Computed properties of Ba6NaCd2In3 (Immm)

Ba6NaCd2In3 was built from Ba2ZnIn (Fm-3m) by replacing Zn by Cd, then replacing 33.3% of the Cd by Na in an ordered pattern.

How was it computed?
The geometry is from PBEsol (our DFT code, 420 eV cutoff) under symmetry constraints. Single-point runs followed with the hybrid HSE06 (our DFT code). Values from the machine-learned potential PET-MAD-S 1.6 follow a separate relaxation.

Computing times, on virtual CPUs of a shared AMD EPYC server
Method | k-points | One run
PBEsol (our DFT code) | 8×8×8 | 1.9 min on 2 CPUs
r2SCAN (VASP) | 8×8×8 | not given
HISS (our DFT code) | 8×8×8 | 1.7 min on 16 CPUs
HSE06 (our DFT code) | 8×8×8 | 1.8 min on 16 CPUs
PET-MAD-S 1.6 | n/a | under 1 s on 1 CPU
One run is the wall time to compute the 12-atom cell from scratch, at fixed geometry with those k-points, plus any analysis of its bands, orbitals and charges, which differs between methods.

HSE06 tends to make a metal's bands too wide and its moments too large, so a GGA is often nearer to measurement. The density of states is a broadened average over interpolated bands, and can be 20% or more from the value at the Fermi level itself.

Where are the atoms?
The crystal is orthorhombic (Immm). Its primitive cell in POSCAR format:
Ba6NaCd2In3
1.0
0 4.1901 4.1901
8.4262 0 0
4.2131 4.1902 -8.3803
Na Cd In Ba
1 2 3 6
Direct
0 0 0
0.3328 0.6672 0.6656
0.6672 0.3328 0.3344
0 0.5 0
0.3402 0.1598 0.6803
0.6598 0.8402 0.3197
0.5 0.2662 0
0.8278 0.9144 0.6556
0.1722 0.57 0.3444
0.5 0.7338 0
0.8278 0.43 0.6556
0.1722 0.0856 0.3444

What does the calculation predict?
Formation energy (eV/atom): PBEsol gives −0.336, PET-MAD-S 1.6 gives −0.437
Volume per atom (Å³): PBEsol gives 36.99, PET-MAD-S 1.6 gives 39.20
Bulk modulus (GPa): PET-MAD-S 1.6 gives 23
Density of states within 0.4 eV of E_F (states/eV per atom): PBEsol gives 0.81, HSE06 gives 0.69

It has no band gap in PBEsol. It has none in HISS or HSE06 either.

What is known of its stability?
At 0 K, PET-MAD-S 1.6 finds a vibration that is very soft or unstable. Its PBEsol energy of mixing from Ba2CdIn and Ba2NaIn in the Fm-3m structure is −9 meV/atom.